Crystal record: Zr2V3Fe9P7 (P-6)

The starting structure is that of Zr2Fe12P7 (P-6), with the Fe on one of its sites replaced by V.

Method
VASP relaxed the atoms and the lattice in PBE, with PBE PAW potentials (P, V_pv, Fe_pv, Zr_sv), a 520 eV cutoff, Gaussian smearing of 0.1 eV and 4×4×7 k-points along the computed cell's own vectors. The spins are collinear and spin–orbit coupling is left out, so no moment has an orbital part. An atom's moment is the part within a sphere round it, so the atoms' moments needn't add up to the cell's. In a test, such moments on V to Ni lay typically 0.2 to 0.4 μB from measured ordered moments. In a test, a search of spin orders like the one below ended with antiparallel spins for three in four known antiferromagnets, and with parallel ones for seven in eight ferromagnets.

Computing times, on virtual CPUs of a shared Intel Xeon server
Method | k-points | Work | Runs | Total CPU time
PBE (VASP) | 4×4×7 | 1 cell of 21 atoms, relaxed | 5 | 7 h
A total includes any relaxation, mostly from another method's geometry, and further runs for band edges, spin states, other properties or references, whose cells and meshes can differ.

The PBE formation energy is against the pure elements, each relaxed by the same method, and has no fitted corrections. In a test on known compounds, such values lay typically 0.05 eV per atom from measured enthalpies, and over 0.18 in one case of ten. It doesn't show whether the crystal is stable against other compounds.

Structure
The crystal is hexagonal (P-6). Its 21-atom cell in POSCAR format:
Zr2V3Fe9P7
1.0
9.1392 0 0
-4.5696 7.9148 0
0 0 3.5822
P V Fe Zr
7 3 9 2
Direct
0.7455 0.9594 0
0.2139 0.2545 0
0.0406 0.7861 0
0.4731 0.0741 0.5
0.601 0.5269 0.5
0.9259 0.399 0.5
0.3333 0.6667 0
0.7527 0.71 0
0.9573 0.2473 0
0.29 0.0427 0
0.4937 0.9421 0
0.4484 0.5063 0
0.0579 0.5516 0
0.7333 0.1135 0.5
0.3801 0.2667 0.5
0.8865 0.6199 0.5
0.5569 0.7646 0.5
0.2077 0.4431 0.5
0.2354 0.7923 0.5
0.6667 0.3333 0
0 0 0.5

Spin moments in μB, in the same order of atoms:
PBE: 0.00 0.00 0.00 −0.02 −0.02 −0.02 −0.01 0.36 0.36 0.36 −0.13 −0.13 −0.13 0.47 0.47 0.47 2.01 2.01 2.01 −0.02 0.04

Results
Property | Method and value
Net spin moment of the 21-atom cell | PBE gives 7.97 μB
Formation energy | PBE gives −0.707 eV/atom
Volume | PBE gives 12.34 Å³ per atom

In PBE the state given has parallel spins, and no gap or one of under 0.1 eV. Its spins started with sizes of 2.5 μB on V and 3 μB on Fe. The crystal was first relaxed from a start with parallel spins, and two other patterns of signs were then tried at that geometry. The first state is the one given. The nearest other had antiparallel spins that don't cancel, with a net moment of 2.26 μB for this cell, and lay 14 meV per atom of Fe or V above it. An order that wasn't tried may lie lower. The relaxation kept the symmetry of the atoms and their starting spins. Any distortions of under 0.02 Å were then averaged out.